Relaxed structures: BaLaCuBO5

Shear strain was applied to BaLaCuBO5 between [001] and [100]. The strain is the decrease of the right angle between them, in hundredths of a radian. Only the atoms relaxed in the strained cells.

BaLaCuBO5 (P4bm), relaxed in r2SCAN (VASP):
{"group": "P4bm", "cell": {"a": 5.558, "c": 7.556}, "sites": [["B", "2b", 0, 0.5, 0.2585], ["Ba", "2a", 0, 0, 0.4931], ["Cu", "2b", 0, 0.5, 0.7574], ["La", "2a", 0, 0, 0.988], ["O", "2b", 0, 0.5, 0.4421], ["O", "4c", 0.1546, 0.6546, 0.1711], ["O", "4c", 0.2483, 0.2517, 0.7768]]}

BaLaCuBO5 (P4bm), +1.5% shear strain between [001] and [100], relaxed in r2SCAN (VASP):
{"group": "Pc", "cell": {"a": 7.555, "b": 5.559, "c": 5.559, "beta": 90.86}, "sites": [["B", "2a", 0.7415, 0.2495, 0.9994], ["Ba", "2a", 0.5069, 0.25, 0.5011], ["Cu", "2a", 0.2425, 0.25, 0.0008], ["La", "2a", 0.0121, 0.2501, 0.4997], ["O", "2a", 0.2228, 0.0022, 0.2493], ["O", "2a", 0.2236, 0.4988, 0.7526], ["O", "2a", 0.5579, 0.2489, 0.9998], ["O", "2a", 0.8277, 0.0959, 0.8442], ["O", "2a", 0.83, 0.4052, 0.1531]]}

BaLaCuBO5 (P4bm), +1.5% shear strain between [001] and [100], relaxed in PBEsol (VASP):
{"group": "Pc", "cell": {"a": 7.501, "b": 5.517, "c": 5.517, "beta": 90.86}, "sites": [["B", "2a", 0.7414, 0.2494, 0.9993], ["Ba", "2a", 0.5062, 0.25, 0.5011], ["Cu", "2a", 0.2438, 0.25, 0.001], ["La", "2a", 0.0121, 0.2501, 0.4998], ["O", "2a", 0.2233, 0.0021, 0.2497], ["O", "2a", 0.2241, 0.4991, 0.7526], ["O", "2a", 0.5559, 0.2489, 0.9996], ["O", "2a", 0.8279, 0.0941, 0.8421], ["O", "2a", 0.8303, 0.4071, 0.1549]]}

BaLaCuBO5 (P4bm), +3% shear strain between [001] and [100], relaxed in r2SCAN (VASP):
{"group": "Pc", "cell": {"a": 7.555, "b": 5.559, "c": 5.56, "beta": 91.72}, "sites": [["B", "2a", 0.7415, 0.2489, 0.9988], ["Ba", "2a", 0.507, 0.25, 0.5021], ["Cu", "2a", 0.2424, 0.2499, 0.0017], ["La", "2a", 0.0121, 0.2503, 0.4994], ["O", "2a", 0.2224, 0.0028, 0.2503], ["O", "2a", 0.2239, 0.4993, 0.7535], ["O", "2a", 0.5579, 0.2473, 0.9994], ["O", "2a", 0.8269, 0.0965, 0.8432], ["O", "2a", 0.8309, 0.4062, 0.1517]]}

BaLaCuBO5 (P4bm), +3% shear strain between [001] and [100], relaxed in PBEsol (VASP):
{"group": "Pc", "cell": {"a": 7.501, "b": 5.517, "c": 5.517, "beta": 91.72}, "sites": [["B", "2a", 0.7413, 0.2486, 0.9985], ["Ba", "2a", 0.5063, 0.25, 0.5024], ["Cu", "2a", 0.2438, 0.25, 0.0021], ["La", "2a", 0.0121, 0.2502, 0.4995], ["O", "2a", 0.2229, 0.0027, 0.2509], ["O", "2a", 0.2245, 0.4996, 0.7537], ["O", "2a", 0.5559, 0.2473, 0.9995], ["O", "2a", 0.8266, 0.0943, 0.8405], ["O", "2a", 0.8315, 0.4078, 0.1529]]}

BaLaCuBO5 (P4bm), +4.5% shear strain between [001] and [100], relaxed in r2SCAN (VASP):
{"group": "Pc", "cell": {"a": 7.557, "b": 5.559, "c": 5.56, "beta": 92.58}, "sites": [["B", "2a", 0.7415, 0.2484, 0.998], ["Ba", "2a", 0.5071, 0.2499, 0.5033], ["Cu", "2a", 0.2422, 0.25, 0.0028], ["La", "2a", 0.0121, 0.2504, 0.4991], ["O", "2a", 0.2219, 0.0034, 0.2515], ["O", "2a", 0.2243, 0.4996, 0.7546], ["O", "2a", 0.558, 0.2463, 0.9993], ["O", "2a", 0.8254, 0.0965, 0.8418], ["O", "2a", 0.8323, 0.4069, 0.1496]]}

BaLaCuBO5 (P4bm), +4.5% shear strain between [001] and [100], relaxed in PBEsol (VASP):
{"group": "Pc", "cell": {"a": 7.503, "b": 5.517, "c": 5.518, "beta": 92.58}, "sites": [["B", "2a", 0.7413, 0.248, 0.9978], ["Ba", "2a", 0.5064, 0.25, 0.5034], ["Cu", "2a", 0.2439, 0.2499, 0.003], ["La", "2a", 0.0122, 0.2504, 0.4991], ["O", "2a", 0.2225, 0.0034, 0.252], ["O", "2a", 0.2248, 0.5, 0.2547], ["O", "2a", 0.5559, 0.2457, 0.9991], ["O", "2a", 0.8256, 0.0947, 0.8394], ["O", "2a", 0.8324, 0.4088, 0.1512]]}
